Relaxed structures: CdP2

Hydrostatic pressure was applied to CdP2. The atoms and the lattice relaxed at each pressure.

CdP2 (Pna21), at 1 GPa, relaxed in HSE06 (VASP):
{"group": "Pna2_1", "cell": {"a": 9.9, "b": 5.408, "c": 5.169}, "sites": [["Cd", "4a", 0.1526, 0.9006, 0.9994], ["P", "4a", 0.0061, 0.2746, 0.8505], ["P", "4a", 0.1192, 0.5594, 0.6539]]}

CdP2 (Pna21), at 1 GPa, relaxed in PBEsol (GPAW):
{"group": "Pna2_1", "cell": {"a": 9.815, "b": 5.352, "c": 5.126}, "sites": [["Cd", "4a", 0.153, 0.8991, 0.9994], ["P", "4a", 0.0063, 0.2693, 0.8493], ["P", "4a", 0.1218, 0.561, 0.6551]]}

CdP2 (Pna21), at 1 GPa, relaxed in r2SCAN (VASP):
{"group": "Pna2_1", "cell": {"a": 9.897, "b": 5.4, "c": 5.162}, "sites": [["Cd", "4a", 0.153, 0.899, 0.9993], ["P", "4a", 0.0065, 0.2733, 0.851], ["P", "4a", 0.1197, 0.5584, 0.6536]]}

CdP2 (Pna21), at 2 GPa, relaxed in HSE06 (VASP):
{"group": "Pna2_1", "cell": {"a": 9.865, "b": 5.38, "c": 5.14}, "sites": [["Cd", "4a", 0.1531, 0.9002, 0.9993], ["P", "4a", 0.0061, 0.2735, 0.8507], ["P", "4a", 0.1194, 0.5592, 0.6539]]}

CdP2 (Pna21), at 2 GPa, relaxed in PBEsol (GPAW):
{"group": "Pna2_1", "cell": {"a": 9.783, "b": 5.325, "c": 5.096}, "sites": [["Cd", "4a", 0.1535, 0.8987, 0.9993], ["P", "4a", 0.0063, 0.2681, 0.8495], ["P", "4a", 0.1219, 0.5608, 0.655]]}

CdP2 (Pna21), at 2 GPa, relaxed in r2SCAN (VASP):
{"group": "Pna2_1", "cell": {"a": 9.863, "b": 5.372, "c": 5.132}, "sites": [["Cd", "4a", 0.1535, 0.8987, 0.9991], ["P", "4a", 0.0065, 0.2722, 0.8511], ["P", "4a", 0.1198, 0.5583, 0.6536]]}

CdP2 (Pna21), at 3 GPa, relaxed in HSE06 (VASP):
{"group": "Pna2_1", "cell": {"a": 9.833, "b": 5.354, "c": 5.111}, "sites": [["Cd", "4a", 0.1536, 0.8999, 0.9992], ["P", "4a", 0.0062, 0.2724, 0.8508], ["P", "4a", 0.1195, 0.559, 0.6538]]}

CdP2 (Pna21), at 3 GPa, relaxed in PBEsol (GPAW):
{"group": "Pna2_1", "cell": {"a": 9.755, "b": 5.3, "c": 5.067}, "sites": [["Cd", "4a", 0.1541, 0.8983, 0.9992], ["P", "4a", 0.0064, 0.2669, 0.8496], ["P", "4a", 0.1219, 0.5605, 0.655]]}

CdP2 (Pna21), at 3 GPa, relaxed in r2SCAN (VASP):
{"group": "Pna2_1", "cell": {"a": 9.832, "b": 5.346, "c": 5.103}, "sites": [["Cd", "4a", 0.154, 0.8984, 0.999], ["P", "4a", 0.0065, 0.2711, 0.8513], ["P", "4a", 0.1199, 0.5581, 0.6535]]}

CdP2 (Pna21), at 4 GPa, relaxed in HSE06 (VASP):
{"group": "Pna2_1", "cell": {"a": 9.804, "b": 5.329, "c": 5.084}, "sites": [["Cd", "4a", 0.1541, 0.8994, 0.9991], ["P", "4a", 0.0062, 0.2713, 0.851], ["P", "4a", 0.1197, 0.5587, 0.6538]]}

CdP2 (Pna21), at 4 GPa, relaxed in PBEsol (GPAW):
{"group": "Pna2_1", "cell": {"a": 9.731, "b": 5.275, "c": 5.039}, "sites": [["Cd", "4a", 0.1547, 0.8979, 0.9992], ["P", "4a", 0.0064, 0.2657, 0.8498], ["P", "4a", 0.1219, 0.5602, 0.6548]]}

CdP2 (Pna21), at 4 GPa, relaxed in r2SCAN (VASP):
{"group": "Pna2_1", "cell": {"a": 9.804, "b": 5.321, "c": 5.076}, "sites": [["Cd", "4a", 0.1545, 0.898, 0.9989], ["P", "4a", 0.0065, 0.2701, 0.8515], ["P", "4a", 0.12, 0.5578, 0.6534]]}
